Ag3SbSe3 (R3c)

The starting structure is that of Ag3AsSe3 (R3c), with As replaced by Sb.

PBE: plane-wave DFT (GPAW), gave the structure
HSE06: hybrid DFT (VASP), at the PBE geometry
LAK: meta-GGA DFT (VASP), at the PBE geometry

Computing times, on virtual CPUs of a shared server
Method | k-points | One run
PBE (GPAW) | 4×4×4 | 2.4 min on 6 CPUs
LAK (VASP) | 4×4×4 | not given
HSE06 (VASP) | 2×2×2 | not given
One run is the wall time to compute the 14-atom cell from scratch, at fixed geometry with those k-points, plus any analysis of its bands, orbitals and charges, which differs between methods.

Property | Method and value
Band gap (eV) | PBE gives 0.62, HSE06 gives 1.31, LAK gives 1.07
Formation energy (eV/atom) | PBE gives −0.135
Volume per atom (Å³) | PBE gives 25.95
Harmonic-mean electron mass (m_e) | PBE gives 0.411, LAK gives 0.458
Harmonic-mean hole mass (m_e) | PBE gives 0.41, LAK gives 0.44

In PBE the gap is indirect. Local-orbital AM05 in the program SIESTA disagrees on the band gap, giving 0.07 eV. The machine-learned potential PET-OMAD-S+D3(BJ) has no result, as it relaxes the crystal to another structure.

At 0 K, local-orbital AM05 in the program SIESTA finds a vibration that is very soft or unstable.

{"space_group": "R3c (No. 161, hexagonal axes)", "abc_angstrom": [11.506, 11.506, 9.507], "angles": [90, 90, 120], "sites": [["Se", "18b", 0.2094, 0.4392, 0.0431], ["Ag", "18b", 0.3755, 0.0816, 0.0451], ["Sb", "6a", 0, 0, 0.0193]]}

Ag has 3 Se at 2.56 to 2.90 Å; Sb has 3 Se at 2.64 Å.